Relaxed structures: CaZrSb2

In CaZrSb2, a fraction x of the Zr atoms was replaced by Hf. Every composition used one cell of 12 atoms with 3 of these sites, and the atoms and the lattice relaxed.

CaZrSb2 (Cm), relaxed in r2SCAN (our DFT code):
{"group": "Cm", "cell": {"a": 7.31, "b": 4.218, "c": 7.845, "beta": 108.09}, "sites": [["Ca", "2a", 0.4994, 0.5, 0.9987], ["Sb", "2a", 0.076, 0.5, 0.7281], ["Sb", "2a", 0.2608, 0.5, 0.2818], ["Zr", "2a", 0.1699, 0, 0.5096]]}

CaZrSb2 (Cm), relaxed in PBEsol (our DFT code):
{"group": "Cm", "cell": {"a": 7.177, "b": 4.141, "c": 7.785, "beta": 107.9}, "sites": [["Ca", "2a", 0.0006, 0, 0.0014], ["Sb", "2a", 0.2399, 0, 0.7197], ["Sb", "2a", 0.4234, 0, 0.2704], ["Zr", "2a", 0.3301, 0.5, 0.4901]]}

CaZrSb2 (Cm), relaxed in SG4 (VASP):
{"group": "Cm", "cell": {"a": 7.14, "b": 4.119, "c": 7.838, "beta": 107.68}, "sites": [["Ca", "2a", 0.4995, 0.5, 0.9987], ["Sb", "2a", 0.0766, 0.5, 0.7295], ["Sb", "2a", 0.2601, 0.5, 0.2803], ["Zr", "2a", 0.1699, 0, 0.5098]]}

CaZrSb2 (Cm), relaxed in HSE06 (our DFT code):
{"group": "Cm", "cell": {"a": 7.276, "b": 4.199, "c": 7.858, "beta": 107.97}, "sites": [["Ca", "2a", 0.0004, 0, 0.0009], ["Sb", "2a", 0.239, 0, 0.7173], ["Sb", "2a", 0.4243, 0, 0.2729], ["Zr", "2a", 0.3302, 0.5, 0.4906]]}

Ca3HfZr2Sb6 (Cm), relaxed in PBEsol (our DFT code):
{"group": "Cm", "cell": {"a": 7.174, "b": 12.418, "c": 7.772, "beta": 107.92}, "sites": [["Ca", "2a", 0.169, 0.5, 0.0018], ["Ca", "4b", 0.1662, 0.1675, 0.0009], ["Hf", "2a", 0.4976, 0, 0.4922], ["Sb", "2a", 0.0932, 0, 0.2713], ["Sb", "2a", 0.4053, 0.5, 0.719], ["Sb", "4b", 0.0889, 0.3346, 0.2712], ["Sb", "4b", 0.4067, 0.1658, 0.719], ["Zr", "4b", 0.4964, "1/3", 0.4893]]}

Ca3HfZr2Sb6 (Cm), relaxed in SG4 (VASP):
{"group": "Cm", "cell": {"a": 7.139, "b": 12.357, "c": 7.821, "beta": 107.72}, "sites": [["Ca", "2a", 0.1642, 0.5, 0.9982], ["Ca", "4b", 0.1672, 0.1675, 0.9993], ["Hf", "2a", 0.3356, 0.5, 0.5076], ["Sb", "2a", 0.2399, 0, 0.7285], ["Sb", "2a", 0.4278, 0, 0.2811], ["Sb", "4b", 0.2445, 0.3346, 0.7287], ["Sb", "4b", 0.4267, 0.3342, 0.2811], ["Zr", "4b", 0.337, 0.1667, 0.5107]]}

Ca3HfZr2Sb6 (Cm), relaxed in HSE06 (our DFT code):
{"group": "Cm", "cell": {"a": 7.273, "b": 12.593, "c": 7.851, "beta": 107.98}, "sites": [["Ca", "2a", 0.165, 0.5, 0.9989], ["Ca", "4b", 0.1671, 0.1673, 0.9996], ["Hf", "2a", 0.3357, 0.5, 0.5074], ["Sb", "2a", 0.2399, 0, 0.7264], ["Sb", "2a", 0.4286, 0, 0.2833], ["Sb", "4b", 0.2432, 0.3343, 0.7264], ["Sb", "4b", 0.4275, 0.3339, 0.2833], ["Zr", "4b", 0.3367, 0.1666, 0.5101]]}

Ca3Hf2ZrSb6 (Cm), relaxed in PBEsol (our DFT code):
{"group": "Cm", "cell": {"a": 7.171, "b": 12.414, "c": 7.759, "beta": 107.94}, "sites": [["Ca", "2a", 0.4986, 0.5, 0.0003], ["Ca", "4b", 0.0013, 0.3341, 0.0012], ["Hf", "4b", 0.3306, 0.1667, 0.4915], ["Sb", "2a", 0.2403, 0, 0.7182], ["Sb", "2a", 0.4211, 0, 0.272], ["Sb", "4b", 0.2388, 0.3325, 0.7182], ["Sb", "4b", 0.4254, 0.3321, 0.2721], ["Zr", "2a", 0.3294, 0.5, 0.4886]]}

Ca3Hf2ZrSb6 (Cm), relaxed in SG4 (VASP):
{"group": "Cm", "cell": {"a": 7.138, "b": 12.356, "c": 7.804, "beta": 107.75}, "sites": [["Ca", "2a", 0.4984, 0.5, 0.0001], ["Ca", "4b", 0.0013, 0.3342, 0.0012], ["Hf", "4b", 0.3307, 0.1666, 0.4916], ["Sb", "2a", 0.2402, 0, 0.7181], ["Sb", "2a", 0.4209, 0, 0.2721], ["Sb", "4b", 0.2389, 0.3325, 0.7181], ["Sb", "4b", 0.4255, 0.332, 0.2723], ["Zr", "2a", 0.3293, 0.5, 0.4885]]}

Ca3Hf2ZrSb6 (Cm), relaxed in HSE06 (our DFT code):
{"group": "Cm", "cell": {"a": 7.269, "b": 12.588, "c": 7.846, "beta": 107.99}, "sites": [["Ca", "2a", 0.4988, 0.5, 0.9998], ["Ca", "4b", 0.0008, 0.3339, 0.0005], ["Hf", "4b", 0.3307, 0.1667, 0.492], ["Sb", "2a", 0.2394, 0, 0.7161], ["Sb", "2a", 0.4225, 0, 0.2742], ["Sb", "4b", 0.2382, 0.3327, 0.7161], ["Sb", "4b", 0.4259, 0.3324, 0.2742], ["Zr", "2a", 0.3297, 0.5, 0.4892]]}

CaHfSb2 (Cm), relaxed in r2SCAN (our DFT code):
{"group": "Cm", "cell": {"a": 7.282, "b": 4.203, "c": 7.814, "beta": 108.09}, "sites": [["Ca", "2a", 0.4998, 0.5, 0.9996], ["Hf", "2a", 0.1697, 0, 0.509], ["Sb", "2a", 0.0751, 0.5, 0.7253], ["Sb", "2a", 0.2616, 0.5, 0.2844]]}

CaHfSb2 (Cm), relaxed in PBEsol (our DFT code):
{"group": "Cm", "cell": {"a": 7.168, "b": 4.136, "c": 7.747, "beta": 107.97}, "sites": [["Ca", "2a", 0.0003, 0, 0.0007], ["Hf", "2a", 0.3303, 0.5, 0.4907], ["Sb", "2a", 0.2391, 0, 0.7174], ["Sb", "2a", 0.4242, 0, 0.2729]]}

CaHfSb2 (Cm), relaxed in SG4 (VASP):
{"group": "Cm", "cell": {"a": 7.136, "b": 4.117, "c": 7.788, "beta": 107.79}, "sites": [["Ca", "2a", 0.0003, 0, 0.0006], ["Hf", "2a", 0.3303, 0.5, 0.4908], ["Sb", "2a", 0.239, 0, 0.7173], ["Sb", "2a", 0.4243, 0, 0.2731]]}

CaHfSb2 (Cm), relaxed in HSE06 (our DFT code):
{"group": "Cm", "cell": {"a": 7.266, "b": 4.194, "c": 7.842, "beta": 107.99}, "sites": [["Ca", "2a", 0, 0, 0], ["Hf", "2a", 0.3305, 0.5, 0.4913], ["Sb", "2a", 0.2385, 0, 0.7155], ["Sb", "2a", 0.4249, 0, 0.2748]]}
